Relaxed structures: CrVAs2Cl2

A uniaxial stress strained CrVAs2Cl2 along [11-20]. Positive strain is tensile. Indices refer to the conventional cell of the ordered crystal (P-6m2). The atoms and the rest of the lattice relaxed, so that the only stress is the imposed one.

CrVAs2Cl2 (P-6m2), -1% uniaxial strain along [11-20], relaxed in rev-vdW-DF2 (VASP) (doubtful):
{"group": "Amm2", "cell": {"a": 26.551, "b": 3.033, "c": 5.315}, "sites": [["As", "4c", 0.0714, 0, 0.6649], ["As", "4c", 0.3156, 0, 0.3337], ["Cl", "4c", 0.1945, 0, 0.3337], ["Cl", "4c", 0.4389, 0, 0.0005], ["Cr", "4c", 0.2506, 0, 0.0011], ["V", "2a", 0, 0, 0.9961], ["V", "2b", 0.5, 0, 0.6692]]}

CrVAs2Cl2 (P-6m2), -0.5% uniaxial strain along [11-20], relaxed in rev-vdW-DF2 (VASP) (doubtful):
{"group": "Amm2", "cell": {"a": 26.538, "b": 3.048, "c": 5.298}, "sites": [["As", "4c", 0.0714, 0, 0.6665], ["As", "4c", 0.3156, 0, 0.3334], ["Cl", "4c", 0.1946, 0, 0.3334], ["Cl", "4c", 0.4389, 0, 0], ["Cr", "4c", 0.2506, 0, 0.0003], ["V", "2a", 0, 0, 0.9989], ["V", "2b", 0.5, 0, 0.6673]]}

CrVAs2Cl2 (P-6m2), +0.5% uniaxial strain along [11-20], spin-polarized, relaxed in rev-vdW-DF2 (VASP):
{"group": "Amm2", "cell": {"a": 26.387, "b": 3.079, "c": 5.295}, "sites": [["As", "4c", 0.0716, 0, 0.3328], ["As", "4c", 0.3164, 0, 0.6667], ["Cl", "4c", 0.1951, 0, 0.6667], ["Cl", "4c", 0.4392, 0, 0.0003], ["Cr", "4c", 0.2512, 0, 0.0005], ["V", "2a", 0, 0, 0.9982], ["V", "2b", 0.5, 0, 0.3343]]}

CrVAs2Cl2 (P-6m2), +1% uniaxial strain along [11-20], spin-polarized, relaxed in rev-vdW-DF2 (VASP):
{"group": "Amm2", "cell": {"a": 26.351, "b": 3.094, "c": 5.283}, "sites": [["As", "4c", 0.0716, 0, 0.3321], ["As", "4c", 0.3164, 0, 0.6668], ["Cl", "4c", 0.195, 0, 0.6669], ["Cl", "4c", 0.4392, 0, 0.0007], ["Cr", "4c", 0.2511, 0, 0.0011], ["V", "2a", 0, 0, 0.996], ["V", "2b", 0.5, 0, 0.3353]]}

CrVAs2Cl2 (P-6m2), +1% uniaxial strain along [11-20], other dimensions held, spin-polarized, relaxed in rev-vdW-DF2 (VASP):
{"group": "Amm2", "cell": {"a": 26.413, "b": 3.094, "c": 5.307}, "sites": [["As", "4c", 0.0714, 0, 0.3326], ["As", "4c", 0.3162, 0, 0.6667], ["Cl", "4c", 0.1952, 0, 0.6668], ["Cl", "4c", 0.4394, 0, 0.0004], ["Cr", "4c", 0.2511, 0, 0.0007], ["V", "2a", 0, 0, 0.9975], ["V", "2b", 0.5, 0, 0.3347]]}
